Relaxed structures: MgTe

A uniaxial stress strained MgTe along [001]. Positive strain is tensile. The atoms and the rest of the lattice relaxed, so that the only stress is the imposed one.

MgTe (F-43m), -1.2% uniaxial strain along [001], relaxed in r2SCAN (VASP):
{"group": "I-4m2", "cell": {"a": 4.59, "c": 6.385}, "sites": [["Mg", "2a", 0, 0, 0], ["Te", "2d", 0, 0.5, 0.75]]}

MgTe (F-43m), -1.2% uniaxial strain along [001], relaxed in PBEsol (Quantum ESPRESSO):
{"group": "I-4m2", "cell": {"a": 4.575, "c": 6.361}, "sites": [["Mg", "2a", 0, 0, 0], ["Te", "2d", 0, 0.5, 0.75]]}

MgTe (F-43m), -1.2% uniaxial strain along [001], relaxed in LDA (GPAW):
{"group": "I-4m2", "cell": {"a": 4.524, "c": 6.29}, "sites": [["Mg", "2a", 0, 0, 0], ["Te", "2d", 0, 0.5, 0.75]]}

MgTe (F-43m), -2.4% uniaxial strain along [001], relaxed in r2SCAN (VASP):
{"group": "I-4m2", "cell": {"a": 4.612, "c": 6.308}, "sites": [["Mg", "2a", 0, 0, 0], ["Te", "2d", 0, 0.5, 0.75]]}

MgTe (F-43m), -2.4% uniaxial strain along [001], relaxed in PBEsol (Quantum ESPRESSO):
{"group": "I-4m2", "cell": {"a": 4.598, "c": 6.284}, "sites": [["Mg", "2a", 0, 0, 0], ["Te", "2d", 0, 0.5, 0.75]]}

MgTe (F-43m), -2.4% uniaxial strain along [001], relaxed in LDA (GPAW):
{"group": "I-4m2", "cell": {"a": 4.547, "c": 6.214}, "sites": [["Mg", "2a", 0, 0, 0], ["Te", "2d", 0, 0.5, 0.75]]}

MgTe (F-43m), -3.6% uniaxial strain along [001], relaxed in r2SCAN (VASP):
{"group": "I-4m2", "cell": {"a": 4.635, "c": 6.23}, "sites": [["Mg", "2a", 0, 0, 0], ["Te", "2d", 0, 0.5, 0.75]]}

MgTe (F-43m), -3.6% uniaxial strain along [001], relaxed in PBEsol (Quantum ESPRESSO):
{"group": "I-4m2", "cell": {"a": 4.621, "c": 6.207}, "sites": [["Mg", "2a", 0, 0, 0], ["Te", "2d", 0, 0.5, 0.75]]}

MgTe (F-43m), -3.6% uniaxial strain along [001], relaxed in LDA (GPAW):
{"group": "I-4m2", "cell": {"a": 4.57, "c": 6.137}, "sites": [["Mg", "2a", 0, 0, 0], ["Te", "2d", 0, 0.5, 0.75]]}

MgTe (F-43m), -3.6% uniaxial strain along [001], other dimensions held, relaxed in r2SCAN (VASP):
{"group": "I-4m2", "cell": {"a": 4.57, "c": 6.23}, "sites": [["Mg", "2a", 0, 0, 0], ["Te", "2d", 0, 0.5, 0.75]]}

MgTe (F-43m), -3.6% uniaxial strain along [001], other dimensions held, relaxed in PBEsol (Quantum ESPRESSO):
{"group": "I-4m2", "cell": {"a": 4.553, "c": 6.207}, "sites": [["Mg", "2a", 0, 0, 0], ["Te", "2d", 0, 0.5, 0.75]]}

MgTe (F-43m), -3.6% uniaxial strain along [001], other dimensions held, relaxed in LDA (GPAW):
{"group": "I-4m2", "cell": {"a": 4.502, "c": 6.137}, "sites": [["Mg", "2a", 0, 0, 0], ["Te", "2d", 0, 0.5, 0.75]]}
